Relaxed structures: SnSiO4

Biaxial strain was applied to SnSiO4 in the (001) plane. Positive strain is tensile. Indices refer to the conventional cell of the ordered crystal (F222). The atoms and the rest of the lattice relaxed, so that the only stress is the imposed one.

SnSiO4 (F222), -1% biaxial strain in the (001) plane, relaxed in PBE (VASP):
{"group": "F222", "cell": {"a": 5.128, "b": 10.065, "c": 16.438}, "sites": [["O", "8f", 0, 0.2195, 0], ["O", "8i", 0.25, 0.0963, 0.25], ["O", "16k", 0.2062, 0.1189, 0.6137], ["Si", "8h", 0.25, 0.25, 0.5576], ["Sn", "8g", 0, 0, 0.3193]]}

SnSiO4 (F222), -2% biaxial strain in the (001) plane, relaxed in PBE (VASP):
{"group": "F222", "cell": {"a": 5.076, "b": 9.964, "c": 16.664}, "sites": [["O", "8f", 0, 0.1529, 0.5], ["O", "8i", 0.25, 0.0319, 0.25], ["O", "16k", 0.0436, 0.132, 0.863], ["Si", "8g", 0, 0, 0.1926], ["Sn", "8h", 0.25, 0.25, 0.5693]]}

SnSiO4 (F222), -3% biaxial strain in the (001) plane, relaxed in PBE (VASP):
{"group": "F222", "cell": {"a": 5.024, "b": 9.862, "c": 16.878}, "sites": [["O", "8f", 0, 0.2168, 0], ["O", "8i", 0.25, 0.0981, 0.25], ["O", "16k", 0.2072, 0.1171, 0.6125], ["Si", "8h", 0.25, 0.25, 0.5573], ["Sn", "8g", 0, 0, 0.3193]]}

SnSiO4 (F222), -3% biaxial strain in the (001) plane, other dimensions held, relaxed in PBE (VASP):
{"group": "F222", "cell": {"a": 5.024, "b": 9.862, "c": 16.212}, "sites": [["O", "8f", 0, 0.1447, 0.5], ["O", "8i", 0.25, 0.026, 0.25], ["O", "16k", 0.0251, 0.1349, 0.866], ["Si", "8g", 0, 0, 0.1904], ["Sn", "8h", 0.25, 0.25, 0.5676]]}
